PrCo7O12 (Immm)

The starting structure is that of YCo4Cu3O12 (Im-3), with Y replaced by Pr, and Cu replaced by Co.

VASP relaxed the atoms and the lattice in PBE+U, with PBE PAW potentials (O, Co, Pr_3), a 520 eV cutoff, Gaussian smearing of 0.05 eV, U = 3.32 eV on Co d and 5×5×5 k-points along the computed cell's own vectors. r2SCAN was run once at that geometry, with no U, from the same starting spins. The spins are collinear and spin–orbit coupling is left out, so no moment has an orbital part. An atom's moment is the part within a sphere round it, so the atoms' moments needn't add up to the cell's. In a test, such moments on V to Ni lay typically 0.2 to 0.4 μB from measured ordered moments. In a test, a search of spin orders like the one below ended with antiparallel spins for three in four known antiferromagnets, and with parallel ones for seven in eight ferromagnets.

Computing times, on virtual CPUs of a shared Intel Xeon server
Method | k-points | Work | Runs | Total CPU time
PBE+U (VASP) | 5×5×5 | 1 cell of 20 atoms, relaxed | 12 | 12 h
r2SCAN (VASP) | 5×5×5 | 1 cell of 20 atoms, fixed geometry | 1 | 56 min
A total includes any relaxation, mostly from another method's geometry, and further runs for band edges, spin states, other properties or references, whose cells and meshes can differ.

The relaxed crystal lies within 0.1 Å of the higher symmetry Im-3. In a test of crystals so near a higher symmetry, about one in twenty had stopped over 1 meV per atom short of its minimum. The 4f electrons of Pr are frozen in the core, as in Pr³⁺, so no computed moment includes theirs. By Hund's rules the free ion has 3.2 μB, from spin and orbit together, and a crystal's field can lower that. The PBE+U formation energy is against the pure elements, each relaxed by the same method but with no U on Co. It includes the fitted corrections of Wang et al. (2021) that the Materials Project uses: −0.687 eV for each O and −1.638 eV for each Co. In a test on known compounds, such values lay typically 0.05 eV per atom from measured enthalpies, and over 0.18 in one case of ten. It doesn't show whether the crystal is stable against other compounds.

Net spin moment of the 20-atom cell, without the 4f electrons of Pr: PBE+U gives 2.00 μB, r2SCAN gives 1.99 μB
Formation energy: PBE+U gives −1.583 eV/atom
Volume: PBE+U gives 9.36 Å³ per atom

In PBE+U the state given has antiparallel spins that don't cancel, and a gap at the computed k-points. Its spins started with sizes of 0.6 μB on some of the Co. The crystal was first relaxed from a start with parallel spins, and one other pattern of signs was then tried at that geometry. That lay 12 meV per atom of Co below the first state, so it was relaxed in its turn and is the one given. The first had parallel spins, with a net moment of 6.00 μB for this cell. An order that wasn't tried may lie lower. The relaxation kept the symmetry of the atoms and their starting spins. Any distortions of under 0.02 Å were then averaged out. The crystal started in the space group Im-3 and ended in Immm. That change may belong to this one state at 0 K, and need not be seen in a sample.

The crystal is orthorhombic (Immm). Its 20-atom cell in fractional coordinates:
a, b, c = 6.242, 6.242, 6.242 Å; α, β, γ = 109.54°, 109.32°, 109.55°
O 0.3108 0.1335 0.8227
O 0.6892 0.8665 0.1773
O 0.6892 0.5119 0.8227
O 0.4871 0.1768 0.3102
O 0.1768 0.3108 0.4876
O 0.8232 0.3108 0.1339
O 0.8666 0.1768 0.6898
O 0.8232 0.6892 0.5124
O 0.3108 0.4881 0.1773
O 0.5129 0.8232 0.6898
O 0.1768 0.6892 0.8661
O 0.1334 0.8232 0.3102
Co 0 0 0.5
Co 0 0.5 0
Co 0.5 0 0
Co 0.5 0.5 0.5
Co 0 0.5 0.5
Co 0.5 0 0.5
Co 0.5 0.5 0
Pr 0 0 0

Spin moments in μB, without the 4f electrons of Pr, in the same order of atoms:
PBE+U: 0.02 0.02 0.02 0.00 −0.01 −0.01 0.00 −0.01 0.02 0.00 −0.01 0.00 −0.01 −0.01 −0.01 −0.01 1.94 1.97 −1.94 0.01
r2SCAN: 0.00 0.00 0.00 0.02 0.00 0.00 0.02 0.00 0.00 0.02 0.00 0.02 −0.01 −0.01 −0.01 −0.01 1.86 1.87 −1.86 0.01